Relaxed structures: TaN

Films of TaN with (11-20) faces were cut to different thicknesses. Each has the bulk's composition, and bare surfaces. The in-plane lattice was held at the bulk's, and all atoms relaxed.

The (11-20) surface of TaN (P-6m2), 4.4 Å film, relaxed in PBE (VASP):
6
Lattice="2.8998 0 0 0 5.1133 0 0 0 15.9521" pbc="T T F"
Ta 1.45 2.679 6.582
N 0 4.162 6.627
N 0 1.682 7.976
Ta 1.45 5.088 7.976
N 0 4.162 9.325
Ta 1.45 2.679 9.37

The (11-20) surface of TaN (P-6m2), 5.9 Å film, relaxed in PBE (VASP):
8
Lattice="2.8998 0 0 0 5.1133 0 0 0 17.4282" pbc="T T F"
Ta 1.45 2.68 6.609
N 0 4.145 6.659
Ta 1.45 0.002 7.935
N 0 1.694 7.923
Ta 1.45 2.559 9.493
N 0 4.251 9.505
Ta 1.45 0.124 10.819
N 0 1.589 10.769

The (11-20) surface of TaN (P-6m2), 7.4 Å film, relaxed in PBE (VASP):
10
Lattice="2.8998 0 0 0 5.1133 0 0 0 18.9043" pbc="T T F"
Ta 1.45 2.673 6.593
N 0 4.14 6.66
N 0 1.692 7.945
Ta 1.45 5.113 7.949
Ta 1.45 2.562 9.452
N 0 4.292 9.452
N 0 1.692 10.959
Ta 1.45 5.113 10.955
N 0 4.14 12.244
Ta 1.45 2.673 12.312

The (11-20) surface of TaN (P-6m2), 8.9 Å film, relaxed in PBE (VASP):
12
Lattice="2.8998 0 0 0 5.1133 0 0 0 20.3804" pbc="T T F"
Ta 1.45 2.667 6.589
N 0 4.139 6.647
Ta 1.45 5.108 7.937
N 0 1.691 7.961
Ta 1.45 2.568 9.457
N 0 4.281 9.459
Ta 1.45 0.011 10.924
N 0 1.725 10.921
Ta 1.45 2.551 12.443
N 0 4.247 12.42
N 0 1.582 13.733
Ta 1.45 0.11 13.792
